Sn3TiTe8 (C2/m)

Sn3TiTe8 was derived from Zr3TiTe8 (C2/m; itself made from ZrTe2 by substitution) by replacing Zr by Sn.

The geometry is from rev-vdW-DF2 (VASP, 450 eV cutoff) under symmetry constraints. Single-point runs followed with r2SCAN+rVV10 (VASP).

Computing times, on virtual CPUs of a shared Intel Xeon server
Method | k-points | One run
rev-vdW-DF2 (VASP) | 9×5×9 | 3 min on 16 CPUs
r2SCAN+rVV10 (VASP) | 9×5×9 | 10 min on 8 CPUs
One run is the wall time to compute the 12-atom cell from scratch, at fixed geometry with those k-points, plus any analysis of its bands, orbitals and charges, which differs between methods.

The cell's proportions changed by 22% as it relaxed. The density of states is a broadened average over interpolated bands, and can be 20% or more from the value at the Fermi level itself.

data_Sn3TiTe8
_symmetry_space_group_name_H-M 'C2/m'
_symmetry_Int_Tables_number 12
_cell_length_a 24.803
_cell_length_b 4.05
_cell_length_c 7.454
_cell_angle_alpha 90
_cell_angle_beta 103.27
_cell_angle_gamma 90
loop_
_atom_site_label
_atom_site_fract_x
_atom_site_fract_y
_atom_site_fract_z
Ti1 0 0 0
Sn1 0.2522 0 0.2569
Sn2 0 0.5 0.5
Te1 0.5657 0 0.2003
Te2 0.1744 0 0.5088
Te3 0.0698 0 0.7612
Te4 0.6769 0 0.0191

Property | rev-vdW-DF2 | r2SCAN+rVV10
Formation energy (eV/atom) | −0.246 | n/a
Volume per atom (Å³) | 30.36 | n/a
Density of states within 0.4 eV of E_F (states/eV per atom) | 0.59 | 0.49

It has no band gap in rev-vdW-DF2, and the states at the Fermi level are mainly Te p.